Relaxed structures from a DFT study of Rh on Ti's site in BaTiO3 (P4mm)

They can include metastable forms and reference structures, such as a clean host or a free molecule. Learned potentials proposed many of the starting structures, and made any amorphous part.

A periodic cell (Ba12O36RhTi11, charge -1), relaxed in r2SCAN:
60
Lattice="-3.972 -7.944 -4.1134 3.972 -7.944 4.1134 -7.944 3.972 4.1134" pbc="T T T"
Ti -5.953 -5.954 -2.146
O -1.987 -11.927 -2.002
O -3.979 -9.952 -2.008
O -5.969 -7.957 -1.996
O -1.986 -8.016 -2.024
O -7.952 -5.955 -2.006
O -4.046 -5.962 -2.016
Rh -1.99 -5.959 -2.037
Ba -3.979 -7.952 -0.025
Ba -3.967 -3.974 -0.031
Ba -7.971 -3.95 -0.012
O -2.009 -13.901 0.108
O -5.953 -9.929 0.142
O -1.978 -9.936 0.108
O -9.932 -5.982 0.104
O -1.991 -5.959 0.087
O -5.966 -5.95 0.11
O -5.932 -1.985 0.091
O -1.98 -1.978 0.112
Ti -5.959 -9.929 2.032
Ti -1.992 -9.938 1.963
Ti -5.968 -5.959 1.962
Ti -2.001 -5.969 1.968
Ti -9.935 -5.95 1.967
Ti -5.975 -1.991 1.952
Ti -1.995 -1.986 1.963
O -5.953 -11.928 2.101
O -1.994 -11.904 2.114
O 1.989 -11.844 2.088
O -7.956 -9.929 2.097
O -3.954 -9.921 2.094
O -0.002 -9.91 2.095
O -5.95 -7.929 2.103
O -1.984 -7.935 2.103
O 1.988 -7.931 2.108
O -7.929 -5.973 2.108
O -3.962 -5.963 2.1
O -0.008 -5.959 2.091
O -5.939 -3.974 2.106
O -1.987 -3.981 2.105
O -7.874 -1.985 2.081
O -3.961 -1.994 2.102
O -5.943 0.006 2.105
Ba -7.927 -11.887 4.112
O -5.956 -9.932 4.117
Ba -7.927 -7.973 4.11
Ba -3.995 -7.97 4.105
Ba 0.003 -7.94 4.093
Ba -7.955 -3.97 4.081
Ba -3.958 -3.962 4.091
Ba -0.008 -3.97 4.098
Ba -7.955 -0.001 4.081
Ba -3.964 -0.007 4.088
O -1.986 -5.963 4.207
O -5.955 -5.931 4.209
O -5.958 -1.984 4.217
Ti -5.961 -5.966 6.073
Ti -1.988 -5.963 6.074
Ti -5.96 -1.985 6.071
O -3.959 -5.942 6.215

A periodic cell (Ba12O36RhTi11, charge +1, atomic moments summing to 1.9 μB), relaxed in r2SCAN:
60
Lattice="-3.972 -7.944 -4.1134 3.972 -7.944 4.1134 -7.944 3.972 4.1134" pbc="T T T"
Ti -6.062 -5.958 -2.139
O -1.979 -11.908 -2.005
O -3.967 -9.94 -2.014
O -1.984 -7.988 -2.028
O -5.936 -7.93 -1.986
O -7.931 -5.962 -2.022
O -3.877 -5.958 -1.979
Rh -1.985 -5.958 -2.038
O -1.983 -3.929 -2.029
Ba -3.963 -7.952 -0.016
Ba -7.97 -3.957 -0.013
Ba -3.964 -3.964 -0.022
O -1.965 -13.899 0.138
O -5.956 -9.928 0.113
O -1.988 -9.946 0.127
O -9.925 -5.986 0.092
O -1.983 -5.955 0.098
O -5.949 -5.947 0.102
O -5.973 -1.984 0.131
O -1.977 -1.966 0.121
Ti -5.974 -9.933 1.936
Ti -9.923 -5.995 1.939
Ti -5.97 -5.962 1.948
Ti -2.012 -9.947 1.959
Ti -2.006 -5.969 1.995
Ti -5.874 -1.993 1.96
Ti -1.942 -1.982 1.951
O -5.949 -11.928 2.086
O -1.962 -11.927 2.127
O -7.935 -9.929 2.097
O -3.969 -9.942 2.106
O 0.009 -9.923 2.11
O -5.951 -7.938 2.093
O -1.986 -7.937 2.107
O 1.993 -7.947 2.109
O -7.936 -5.968 2.096
O -3.958 -5.95 2.094
O 0.01 -5.958 2.104
O -5.973 -3.953 2.106
O -1.986 -3.96 2.107
O -8.017 -1.986 2.132
O -3.979 -1.977 2.094
O -5.97 -0.005 2.097
Ba -7.922 -11.896 4.099
Ba -7.93 -7.952 4.095
Ba -4.006 -7.966 4.095
Ba -0.005 -7.946 4.07
Ba -7.959 -3.986 4.086
Ba -3.978 -3.975 4.08
Ba -0.006 -3.974 4.077
Ba -7.957 0.002 4.08
Ba -3.976 0.002 4.089
O -5.955 -9.934 4.239
O -1.989 -5.964 4.194
O -5.957 -5.928 4.212
O -5.961 -1.985 4.217
Ti -2.052 -5.962 6.055
Ti -5.988 -5.925 6.058
Ti -5.967 -1.992 6.059
O -3.96 -5.948 6.205

A periodic cell (Ba12O36RhTi11, charge +3), relaxed in r2SCAN:
60
Lattice="-3.972 -7.944 -4.1134 3.972 -7.944 4.1134 -7.944 3.972 4.1134" pbc="T T T"
Ti -6.06 -5.958 -2.135
O -1.973 -11.903 -2.003
O -3.947 -9.914 -2.006
O -5.927 -7.932 -1.992
O -1.976 -7.882 -1.975
O -7.932 -5.955 -2.012
Rh -1.98 -5.951 -2.005
O -3.899 -5.949 -1.982
O -1.975 -4.023 -1.98
Ba -3.978 -7.935 0.012
Ba -0.003 -7.941 -0.001
Ba -3.973 -3.967 0.011
Ba -7.945 -3.948 -0.016
O -1.973 -13.894 0.137
O -5.951 -9.927 0.096
O -1.978 -9.931 0.12
O -9.917 -5.951 0.131
O -1.976 -5.954 0.06
O -5.955 -5.945 0.123
O -5.963 -1.977 0.132
O -1.961 -1.972 0.112
Ti -5.966 -9.928 1.904
Ti -1.931 -1.973 1.948
Ti -2 -9.947 1.956
Ti -9.914 -6.042 1.972
Ti -5.965 -5.951 1.965
Ti -1.987 -5.959 2.043
Ti -5.853 -1.979 1.965
O -5.965 -11.921 2.107
O -1.966 -11.92 2.127
O -7.937 -9.926 2.106
O -3.979 -9.932 2.109
O 0.025 -9.938 2.116
O -5.959 -7.944 2.115
O -1.972 -7.93 2.112
O 1.998 -7.945 2.108
O -3.946 -5.952 2.101
O 0.009 -5.952 2.1
O -7.948 -5.948 2.122
O -5.967 -3.956 2.128
O -1.963 -3.964 2.1
O -7.999 -1.988 2.135
O -3.975 -1.973 2.093
O -5.972 0.01 2.117
Ba -7.928 -11.886 4.112
Ba -7.929 -7.959 4.115
Ba -3.976 -7.965 4.091
Ba 0.004 -7.943 4.098
Ba -3.961 -3.963 4.075
Ba 0.003 -3.966 4.102
Ba -7.948 0.004 4.106
Ba -3.95 0.008 4.083
O -1.988 -5.956 4.19
O -5.953 -1.972 4.233
O -5.952 -9.927 4.304
O -5.946 -5.956 4.251
Ti -2.034 -5.953 6.066
Ti -5.971 -5.863 6.093
Ti -5.944 -1.98 6.067
O -3.965 -5.961 6.223

A periodic cell (Ba12O36RhTi11, charge +3, atomic moments summing to 3.6 μB), relaxed in r2SCAN:
60
Lattice="-3.972 -7.944 -4.1134 3.972 -7.944 4.1134 -7.944 3.972 4.1134" pbc="T T T"
Ti -6.058 -5.963 -2.155
O -1.977 -11.909 -2.009
O -3.969 -9.929 -2.02
O -5.95 -7.943 -2.01
O -1.98 -7.897 -1.987
O -7.93 -5.952 -2.019
O -3.914 -5.955 -1.992
Rh -1.986 -5.958 -2.038
O -1.979 -4.017 -1.988
Ba -3.982 -7.946 -0.025
O -1.984 -5.958 0.049
Ba -7.951 -3.964 -0.015
Ba -3.982 -3.963 -0.015
O -1.975 -13.899 0.124
O -5.958 -9.933 0.077
O -1.987 -9.93 0.105
O -5.958 -5.954 0.107
O -9.922 -5.947 0.134
O -5.974 -1.981 0.13
O -1.974 -1.983 0.096
Ti -1.998 -9.952 1.941
Ti -5.978 -9.935 1.882
Ti -5.983 -5.951 1.944
Ti -1.943 -1.977 1.93
Ti -9.923 -6.041 1.965
Ti -1.997 -5.962 1.989
Ti -5.872 -1.984 1.958
O -5.945 -11.905 2.105
O -1.983 -11.91 2.111
O -7.929 -9.927 2.101
O -3.981 -9.926 2.099
O 0.01 -9.931 2.104
O -5.946 -7.956 2.112
O -1.994 -7.934 2.092
O 1.997 -7.949 2.106
O -7.938 -5.962 2.11
O -3.956 -5.968 2.086
O 0.002 -5.965 2.085
O -5.959 -3.974 2.116
O -1.991 -3.982 2.083
O -7.989 -1.989 2.123
O -3.985 -1.986 2.087
O -5.96 0.01 2.109
Ba -7.941 -11.899 4.102
Ba -7.947 -7.956 4.106
Ba -3.981 -7.953 4.103
Ba -0.01 -7.939 4.084
Ba -7.946 -3.981 4.095
Ba -3.974 -3.974 4.077
Ba -0.006 -3.987 4.075
Ba -7.94 0.003 4.095
Ba -3.971 0.002 4.077
O -1.995 -5.958 4.192
O -5.957 -1.984 4.229
O -5.951 -9.928 4.304
O -5.951 -5.968 4.253
Ti -2.045 -5.965 6.052
Ti -5.984 -5.88 6.085
Ti -5.965 -1.991 6.058
O -3.952 -5.954 6.219

A periodic cell (Ba12O36RhTi11, charge -3), relaxed in r2SCAN:
60
Lattice="-3.972 -7.944 -4.1134 3.972 -7.944 4.1134 -7.944 3.972 4.1134" pbc="T T T"
Ti -5.918 -5.978 -2.12
O -2.001 -11.928 -2.003
O -3.971 -9.941 -2.018
O -1.977 -8.044 -2.03
O -5.981 -7.921 -2.02
O -4.064 -5.96 -1.981
O -7.975 -5.945 -1.995
Ba -3.959 -11.921 0.001
Ba -3.95 -7.932 -0.014
Ba -11.894 -3.968 0.013
Ba -7.969 -3.966 0.019
Ba -3.949 -3.995 0.008
Ba -0.03 -4.005 0.005
O -1.992 -13.891 0.089
O -1.979 -9.934 0.107
O -9.943 -5.981 0.068
O -5.979 -5.931 0.105
O -5.962 -1.997 0.071
O -1.993 -1.976 0.068
O -2.084 -5.908 0.308
Ti -5.918 -9.977 2.047
Ti -1.954 -9.963 2.013
O -5.96 -7.914 2.032
Ti -9.926 -5.955 1.988
Ti -5.939 -5.993 1.999
Ti -5.977 -2.025 1.994
O -2.011 -11.9 2.106
O 1.99 -11.838 2.102
O -3.965 -9.929 2.058
O -0.03 -9.925 2.119
O 1.967 -7.917 2.121
O -7.953 -5.98 2.115
Ti -1.939 -6.022 2.108
O -5.948 -3.969 2.1
Rh -9.913 -2.01 2.06
O -7.851 -1.996 2.116
O -3.978 -1.99 2.098
Ti -1.983 -2.029 2.093
O -5.952 0.01 2.098
O -2.001 -7.964 2.152
O -4.029 -5.976 2.185
O -0.015 -5.97 2.151
O -1.991 -3.944 2.154
O -6.039 -9.879 3.886
Ba -7.907 -7.965 4.109
Ba -4.023 -7.983 4.14
Ba 0.024 -7.976 4.133
Ba -7.955 -3.97 4.098
Ba -3.989 -3.989 4.126
O -2.002 -1.953 4.092
Ba -3.967 -0.018 4.115
O -2.023 -5.967 4.228
O -5.996 -5.935 4.223
O -5.984 -1.986 4.2
Ti -1.961 -6.001 6.132
Ti -5.926 -2.004 6.103
Ti -5.935 -5.995 6.16
O -3.985 -5.941 6.229
O -1.986 -3.976 6.156
O -4.012 -1.992 6.151

A periodic cell (Ba12O36RhTi11, charge -2, atomic moments summing to 1 μB), relaxed in r2SCAN:
60
Lattice="-3.972 -7.944 -4.1134 3.972 -7.944 4.1134 -7.944 3.972 4.1134" pbc="T T T"
Ba -3.969 -7.94 -4.1
Ti -5.927 -5.978 -2.126
O -2 -11.936 -1.999
O -3.974 -9.952 -2.011
O -1.987 -8.042 -2.028
O -5.977 -7.917 -1.999
O -4.067 -5.95 -2
Rh -1.991 -5.963 -2.029
O -7.984 -5.944 -1.986
Ba -3.965 -11.923 0.005
Ba -3.958 -7.948 -0.014
Ba -0.017 -7.94 -0.016
Ba -7.966 -3.965 0.005
Ba -3.94 -3.99 0.009
Ba -0.039 -3.988 -0.002
O -2.002 -13.89 0.115
O -1.968 -9.938 0.115
O -9.939 -5.982 0.091
O -5.97 -5.932 0.116
O -5.951 -1.999 0.093
O -1.989 -1.979 0.107
O -2.018 -5.972 0.264
Ti -1.961 -9.958 1.985
O -3.976 -9.925 2.046
Ti -5.944 -5.983 1.985
Ti -9.926 -5.948 1.978
Ti -5.985 -2.018 1.97
O -2.009 -11.89 2.129
O 1.982 -11.83 2.099
Ti -5.924 -9.966 2.059
O -0.028 -9.917 2.115
O -5.966 -7.917 2.051
O 1.967 -7.921 2.121
O -7.947 -5.979 2.116
Ti -1.965 -6.002 2.063
O -5.951 -3.964 2.12
O -1.996 -3.966 2.147
O -7.861 -1.99 2.091
O -3.976 -1.99 2.104
Ti -1.992 -2.021 2.069
O -5.958 0.01 2.12
O -2.002 -7.96 2.166
O -4.011 -5.969 2.164
O -0.025 -5.968 2.156
O -5.983 -9.926 3.894
Ba -7.919 -7.977 4.112
Ba -4.006 -7.978 4.129
Ba 0.026 -7.969 4.135
Ba -3.97 -3.983 4.114
O -1.993 -1.972 4.092
Ba -3.959 -0.013 4.099
O -2.006 -5.985 4.244
O -5.982 -5.94 4.227
O -5.987 -1.987 4.226
Ti -5.944 -5.982 6.132
Ti -1.969 -5.994 6.107
Ti -5.937 -1.993 6.089
O -3.983 -5.939 6.237
O -1.998 -3.979 6.165
O -4.019 -1.99 6.162

A periodic cell (Ba12O36RhTi11, atomic moments summing to 0.9 μB), relaxed in r2SCAN:
60
Lattice="-3.972 -7.944 -4.1134 3.972 -7.944 4.1134 -7.944 3.972 4.1134" pbc="T T T"
Ti -6 -5.961 -2.16
O -1.985 -11.907 -2.011
O -3.962 -9.929 -2.015
O -1.985 -7.957 -2.031
O -5.948 -7.943 -1.998
O -7.935 -5.961 -2.016
O -3.986 -5.959 -2.023
Rh -1.992 -5.957 -2.049
O -1.981 -3.956 -2.034
Ba -3.984 -7.954 -0.023
Ba -7.968 -3.956 -0.019
Ba -3.971 -3.972 -0.033
O -2.005 -13.902 0.103
O -5.955 -9.927 0.136
O -1.98 -9.932 0.108
O -9.93 -5.977 0.097
O -1.991 -5.954 0.084
O -5.962 -5.946 0.111
O -5.935 -1.984 0.09
O -1.979 -1.977 0.112
Ti -5.943 -1.987 1.94
Ti -1.988 -1.991 1.948
Ti -5.974 -9.927 2.014
Ti -2.01 -9.941 1.953
Ti -9.935 -5.986 1.951
Ti -5.968 -5.958 1.955
Ti -2.002 -5.972 1.968
O -5.959 -11.936 2.096
O -1.976 -11.918 2.109
O -7.959 -9.927 2.093
O -3.949 -9.927 2.092
O 0.024 -9.927 2.094
O -5.956 -7.925 2.099
O -1.977 -7.936 2.098
O 1.99 -7.947 2.098
O -7.943 -5.953 2.101
O -3.962 -5.953 2.093
O -0.003 -5.956 2.088
O -5.956 -3.954 2.105
O -1.979 -3.968 2.1
O -7.927 -1.984 2.074
O -3.972 -1.982 2.094
O -5.959 -0.005 2.102
Ba -7.932 -11.89 4.105
O -5.956 -9.929 4.118
Ba -7.94 -7.964 4.105
Ba -3.989 -7.959 4.095
Ba -0.006 -7.936 4.085
Ba -7.962 -3.971 4.075
Ba -3.957 -3.959 4.079
Ba -0.015 -3.968 4.092
Ba -7.954 0.003 4.076
Ba -3.964 -0.004 4.081
O -1.988 -5.961 4.203
O -5.955 -5.932 4.205
O -5.962 -1.982 4.225
Ti -2.013 -5.957 6.062
Ti -5.976 -5.926 6.056
Ti -5.967 -1.981 6.065
O -3.967 -5.957 6.209

A periodic cell (Ba12O36RhTi11, charge +2, atomic moments summing to 2.7 μB), relaxed in r2SCAN:
60
Lattice="-3.972 -7.944 -4.1134 3.972 -7.944 4.1134 -7.944 3.972 4.1134" pbc="T T T"
Ti -6.064 -5.961 -2.148
O -1.976 -11.905 -2.01
O -3.959 -9.923 -2.015
O -5.94 -7.942 -2.005
O -1.979 -7.896 -1.986
O -7.93 -5.959 -2.023
O -3.912 -5.959 -1.992
Rh -1.987 -5.958 -2.04
O -1.979 -4.018 -1.989
Ba -3.983 -7.948 -0.003
O -1.98 -5.956 0.041
Ba -7.948 -3.967 -0.028
Ba -3.984 -3.966 -0.005
O -1.973 -13.9 0.122
O -5.96 -9.932 0.078
O -1.985 -9.93 0.107
O -5.959 -5.956 0.109
O -9.924 -5.948 0.127
O -5.972 -1.982 0.124
O -1.97 -1.984 0.096
Ti -5.978 -9.934 1.888
Ti -1.942 -1.983 1.934
Ti -2.017 -9.95 1.951
Ti -9.922 -6.04 1.967
Ti -5.978 -5.962 1.951
Ti -2.009 -5.969 2.005
Ti -5.87 -1.989 1.958
O -5.959 -11.913 2.102
O -1.97 -11.919 2.115
O -7.936 -9.93 2.1
O -3.974 -9.933 2.1
O 0.022 -9.937 2.107
O -5.96 -7.951 2.109
O 1.998 -7.951 2.103
O -1.975 -7.93 2.095
O -7.944 -5.954 2.109
O -3.951 -5.958 2.085
O 0.014 -5.957 2.089
O -5.968 -3.963 2.116
O -1.974 -3.973 2.086
O -7.99 -1.985 2.121
O -3.981 -1.98 2.086
O -5.967 0.009 2.109
Ba -7.949 -7.95 4.103
Ba -3.976 -7.952 4.078
Ba -0.011 -7.944 4.082
Ba -7.951 -3.982 4.102
Ba -3.973 -3.975 4.064
Ba -0.007 -3.979 4.085
Ba -7.944 0.004 4.099
Ba -3.969 0.003 4.072
O -5.952 -5.966 4.244
O -1.994 -5.955 4.185
O -5.958 -1.982 4.226
O -5.954 -9.929 4.294
Ti -2.05 -5.96 6.055
Ti -5.99 -5.881 6.085
Ti -5.967 -1.992 6.062
O -3.959 -5.961 6.213
Ba -3.971 -3.962 8.212

A periodic cell (Ba26O78RhTi25, charge -1), relaxed in r2SCAN:
130
Lattice="11.9159 3.972 0 0 11.9159 -4.1134 3.972 0 12.3402" pbc="T T T"
Ti 1.979 9.947 -2.164
Ti 5.949 9.933 -2.161
Ti 9.925 9.926 -2.156
Ti 9.922 13.909 -2.163
O 1.985 7.939 -2.013
O 5.965 7.938 -2.004
O 3.985 9.913 -2.008
O 7.949 9.918 -2.006
O 11.913 9.927 -2.005
O 1.984 11.851 -2.028
O 5.974 11.903 -2.004
O 9.922 11.908 -2.009
O 7.95 13.895 -2.005
O 11.905 13.886 -2.007
Ba 0.023 0.029 -0.006
O 1.983 1.987 0.016
Ba 3.945 3.945 -0.01
Ba 7.94 3.973 -0.026
Ba 3.971 7.94 -0.03
Ba 7.947 7.943 -0.028
Ba 11.938 7.916 -0.01
Ba 3.968 11.916 -0.039
Ba 7.945 11.915 -0.029
Ba 11.911 11.914 -0.032
O 5.98 1.984 0.099
O 1.984 5.98 0.098
O 5.957 5.96 0.108
O 9.905 5.959 0.096
O 1.987 9.927 0.113
O 5.957 9.935 0.118
O 9.927 9.931 0.112
O 9.929 13.906 0.119
Ti 1.985 5.938 1.95
Ti 5.94 1.982 1.951
Ti 5.957 5.953 1.951
Ti 9.941 5.957 1.95
Ti 1.985 9.922 1.955
Ti 5.956 9.928 1.962
Ti 9.931 9.925 1.952
Ti 9.926 13.899 1.961
Rh 1.984 1.986 2.078
O 4.038 1.984 2.089
O 1.985 4.04 2.088
O 5.973 3.982 2.108
O 9.911 3.964 2.107
O 3.982 5.979 2.108
O 7.937 5.969 2.108
O 11.846 5.961 2.089
O 1.987 7.961 2.108
O 5.962 7.956 2.107
O 9.912 7.962 2.11
O 3.973 9.941 2.109
O 7.94 9.947 2.112
O 11.904 9.953 2.108
O 5.954 11.924 2.116
O 9.923 11.927 2.112
O 11.919 13.912 2.107
Ba 3.971 3.971 4.073
Ba 7.939 3.971 4.084
Ba 11.915 3.971 4.071
Ba 3.972 7.945 4.085
Ba 7.937 7.946 4.085
Ba 11.914 7.942 4.072
Ba 3.983 11.924 4.098
Ba 7.929 11.925 4.1
Ba 11.916 11.919 4.085
O 1.985 1.987 4.211
O 5.962 1.984 4.241
O 5.954 5.954 4.233
O 9.92 5.958 4.232
O 5.956 9.923 4.231
O 9.93 9.93 4.234
O 13.901 9.935 4.228
O 9.938 13.902 4.229
O 13.905 13.906 4.23
Ti 5.953 1.984 6.086
Ti 5.949 5.959 6.076
Ti 9.92 5.955 6.073
Ti 13.897 5.954 6.082
Ti 5.951 9.933 6.083
Ti 9.921 9.933 6.076
Ti 13.896 9.927 6.069
Ti 9.924 13.901 6.08
Ti 13.9 13.909 6.076
O 3.968 1.989 6.217
O 7.945 1.993 6.23
O 5.953 3.971 6.227
O 9.93 3.976 6.225
O 13.903 3.982 6.214
O 3.969 5.953 6.224
O 7.942 5.956 6.226
O 11.918 5.958 6.211
O 5.956 7.937 6.22
O 9.931 7.942 6.223
O 13.901 7.94 6.213
O 3.972 9.929 6.226
O 7.948 9.928 6.226
O 11.919 9.926 6.22
O 5.957 11.899 6.216
O 9.933 11.914 6.224
O 13.903 11.915 6.223
O 11.926 13.902 6.217
Ba 3.983 3.963 8.212
Ba 7.928 3.962 8.215
Ba 11.912 3.969 8.199
Ba 3.968 7.948 8.204
Ba 7.941 7.946 8.203
Ba 11.909 7.944 8.199
Ba 7.916 11.944 8.22
Ba 11.911 11.916 8.201
O 5.955 5.964 8.335
O 9.928 5.956 8.34
O 13.892 5.958 8.325
O 5.957 9.91 8.32
O 9.932 9.929 8.337
O 13.9 9.924 8.338
O 13.899 13.903 8.333
O 5.954 1.986 8.379
Ti 5.95 5.964 10.189
Ti 9.92 5.955 10.187
Ti 13.898 5.958 10.19
O 3.952 1.985 10.321
Ti 5.952 1.987 10.269
O 7.964 1.984 10.325
O 5.957 3.987 10.327
O 9.932 3.971 10.338
O 13.902 3.974 10.334
O 7.947 5.956 10.335
O 11.913 5.954 10.324
O 13.9 7.94 10.332

A periodic cell (Ba26O78RhTi25, charge +1, atomic moments summing to 1.9 μB), relaxed in r2SCAN:
130
Lattice="11.9159 3.972 0 0 11.9159 -4.1134 3.972 0 12.3402" pbc="T T T"
Ti 2.008 9.904 -2.161
Ti 5.961 9.925 -2.154
Ti 9.932 9.92 -2.153
Ti 9.988 13.894 -2.15
O 1.987 7.963 -2.009
O 5.961 7.953 -1.999
O 3.974 9.933 -2
O 7.944 9.941 -1.997
O 11.918 9.935 -1.999
O 1.985 11.889 -2.014
O 5.938 11.939 -1.985
O 9.928 11.93 -1.997
O 7.929 13.914 -1.999
O 11.914 13.902 -2
Ba 3.952 3.956 -0.013
Ba 7.944 3.976 -0.033
Ba 3.971 7.948 -0.029
Ba 7.939 7.946 -0.028
Ba 11.926 7.929 -0.011
Ba 3.972 11.903 -0.009
Ba 7.949 11.906 -0.014
Ba 11.914 11.913 -0.022
O 1.985 1.99 0.13
O 5.946 1.992 0.144
O 1.986 5.978 0.113
O 5.956 5.955 0.131
O 9.943 5.957 0.141
O 1.986 9.926 0.127
O 5.958 9.93 0.129
O 9.933 9.923 0.127
O 9.93 13.901 0.121
Ti 6.059 1.985 1.981
Ti 1.959 5.979 1.957
Ti 5.897 5.959 1.966
Ti 9.831 5.954 1.982
Ti 1.984 9.935 1.962
Ti 5.955 9.928 1.969
Ti 9.924 9.928 1.963
Ti 9.929 13.899 1.959
Rh 1.987 1.987 2.085
O 3.891 1.99 2.139
O 1.989 4.005 2.101
O 5.938 3.965 2.131
O 9.953 3.983 2.131
O 7.965 5.95 2.115
O 3.979 5.963 2.115
O 12.001 5.96 2.14
O 1.988 7.934 2.114
O 5.964 7.934 2.119
O 9.953 7.926 2.128
O 3.975 9.927 2.116
O 7.952 9.922 2.116
O 11.919 9.934 2.115
O 5.958 11.915 2.114
O 9.93 11.911 2.113
O 11.919 13.899 2.113
Ba 3.968 3.982 4.109
Ba 7.944 3.972 4.109
Ba 11.92 3.963 4.109
Ba 3.971 7.951 4.1
Ba 7.937 7.952 4.102
Ba 11.916 7.957 4.108
Ba 3.976 11.91 4.094
Ba 7.942 11.911 4.09
Ba 11.913 11.92 4.096
O 1.988 1.985 4.212
O 5.948 1.985 4.223
O 5.959 5.955 4.231
O 9.944 5.957 4.223
O 5.958 9.929 4.238
O 9.933 9.932 4.239
O 13.904 9.935 4.237
O 9.926 13.901 4.235
O 13.902 13.904 4.236
Ti 5.957 1.984 6.067
Ti 5.951 5.963 6.073
Ti 9.926 5.96 6.07
Ti 13.9 5.962 6.104
Ti 5.953 9.934 6.082
Ti 9.922 9.937 6.078
Ti 13.894 9.937 6.073
Ti 9.926 13.9 6.073
Ti 13.902 13.909 6.075
O 3.969 1.983 6.22
O 7.943 1.983 6.218
O 5.959 3.966 6.224
O 9.936 3.971 6.224
O 13.906 3.973 6.225
O 3.977 5.955 6.224
O 7.955 5.955 6.218
O 11.93 5.955 6.221
O 5.962 7.94 6.223
O 9.937 7.942 6.227
O 13.906 7.939 6.225
O 3.973 9.937 6.232
O 7.948 9.934 6.23
O 11.921 9.931 6.229
O 5.959 11.918 6.221
O 9.93 11.922 6.231
O 13.906 11.92 6.23
O 11.916 13.908 6.233
Ba 3.976 3.976 8.202
Ba 7.945 3.971 8.198
Ba 11.911 3.969 8.206
Ba 3.977 7.938 8.196
Ba 7.948 7.94 8.197
Ba 11.912 7.947 8.205
Ba 7.931 11.934 8.218
Ba 11.922 11.915 8.2
O 5.958 1.986 8.346
O 5.962 5.96 8.346
O 9.934 5.957 8.345
O 13.906 5.958 8.322
O 5.96 9.918 8.335
O 13.904 9.931 8.349
O 9.93 9.939 8.351
O 13.907 13.912 8.356
Ti 5.958 1.98 10.175
Ti 5.957 5.94 10.187
Ti 9.922 5.95 10.184
Ti 13.899 5.956 10.181
O 3.976 1.99 10.334
O 7.94 1.991 10.34
O 5.959 3.98 10.333
O 9.929 3.977 10.343
O 13.906 3.982 10.337
O 7.948 5.962 10.341
O 11.926 5.961 10.338
O 13.904 7.946 10.336
Ba 3.991 0.021 12.328

A periodic cell (Ba26O78RhTi25, charge -2, atomic moments summing to 1 μB), relaxed in r2SCAN:
130
Lattice="11.9159 3.972 0 0 11.9159 -4.1134 3.972 0 12.3402" pbc="T T T"
O 5.977 13.896 -4.018
Ti 1.984 9.952 -2.163
Ti 9.925 13.907 -2.154
Ti 5.948 9.935 -2.146
Ti 9.929 9.929 -2.148
O 1.99 7.935 -2.015
O 5.961 7.935 -2
O 3.99 9.915 -2.006
O 7.951 9.919 -1.998
O 11.915 9.924 -2.003
O 1.99 11.829 -2.033
O 5.975 11.898 -2.002
O 9.932 11.907 -1.999
O 7.967 13.894 -2.005
O 11.911 13.886 -2.01
O 1.988 1.983 -0.231
Ba 3.947 3.939 -0.015
Ba 7.941 3.967 -0.019
Ba 3.965 7.939 -0.027
Ba 7.941 7.938 -0.023
Ba 11.952 7.912 -0.019
Ba 3.964 11.941 -0.024
Ba 7.937 11.927 -0.022
Ba 11.928 11.915 -0.031
O 1.987 5.969 0.091
O 5.947 5.95 0.109
O 9.915 5.957 0.086
O 1.992 9.934 0.117
O 5.954 9.929 0.108
O 9.937 9.927 0.11
O 9.949 13.909 0.108
Ti 5.933 1.982 1.97
Ti 1.993 5.928 1.954
Ti 5.961 5.949 1.958
Ti 9.953 5.952 1.954
Ti 1.987 9.922 1.964
Ti 5.957 9.925 1.958
Ti 9.94 9.921 1.952
Ti 9.933 13.896 1.954
Rh 1.987 1.984 2.068
O 4.06 1.981 2.086
O 5.971 3.982 2.107
O 9.918 3.964 2.107
O 1.986 4.058 2.087
O 3.98 5.973 2.109
O 7.928 5.964 2.106
O 11.826 5.959 2.083
O 5.96 7.95 2.101
O 1.988 7.964 2.113
O 9.916 7.96 2.107
O 3.978 9.935 2.107
O 7.945 9.938 2.104
O 11.905 9.946 2.108
O 5.96 11.902 2.1
O 9.935 11.924 2.106
O 7.972 13.905 2.099
O 11.924 13.908 2.106
O 13.902 15.876 2.149
Ba 3.966 3.943 4.089
Ba 7.933 3.96 4.089
Ba 11.936 3.986 4.082
Ba 3.97 7.937 4.084
Ba 7.943 7.938 4.08
Ba 11.931 7.926 4.086
Ba 3.99 11.916 4.101
Ba 7.941 11.92 4.083
Ba 11.924 11.913 4.087
O 5.964 1.984 4.246
O 5.95 5.957 4.224
O 9.926 5.958 4.232
O 5.961 9.904 4.214
O 9.938 9.924 4.232
O 13.9 9.928 4.238
O 9.961 13.897 4.219
O 13.908 13.894 4.24
O 1.974 1.99 4.361
Ti 5.955 5.953 6.075
Ti 9.932 5.951 6.08
Ti 5.959 9.923 6.07
Ti 9.929 9.927 6.075
Ti 13.901 9.918 6.084
Ti 9.931 13.894 6.072
Ti 13.903 13.9 6.083
O 3.976 1.988 6.249
Ti 5.952 1.979 6.152
O 5.959 3.988 6.212
O 9.935 3.975 6.221
O 3.972 5.959 6.222
O 7.943 5.959 6.221
Ti 13.9 5.95 6.157
O 5.96 7.939 6.21
O 9.929 7.947 6.226
O 3.979 9.928 6.225
O 7.952 9.928 6.221
O 11.916 9.931 6.228
O 5.963 11.886 6.151
O 9.935 11.911 6.226
O 13.906 11.915 6.236
O 11.93 13.898 6.222
O 11.89 5.961 6.257
O 13.898 7.965 6.264
O 5.973 1.983 8.228
Ba 3.99 3.965 8.217
Ba 7.936 3.959 8.201
Ba 11.913 3.966 8.213
Ba 3.977 7.945 8.205
Ba 7.939 7.944 8.202
Ba 11.905 7.946 8.219
Ba 7.921 11.94 8.213
Ba 11.915 11.918 8.211
O 5.959 5.975 8.322
O 9.918 5.954 8.347
O 13.874 5.958 8.345
O 5.964 9.916 8.309
O 9.93 9.931 8.344
O 13.901 9.933 8.349
O 13.911 13.903 8.337
Ti 5.96 5.958 10.18
Ti 9.926 5.953 10.194
Ti 13.91 5.956 10.205
O 3.937 1.981 10.267
Ti 5.972 1.974 10.266
O 7.976 1.978 10.268
O 5.961 3.999 10.265
O 9.93 3.962 10.34
O 13.903 3.965 10.346
O 11.901 5.95 10.338
O 7.948 5.95 10.339
O 13.901 7.942 10.345
Ba 4.005 0.024 12.326
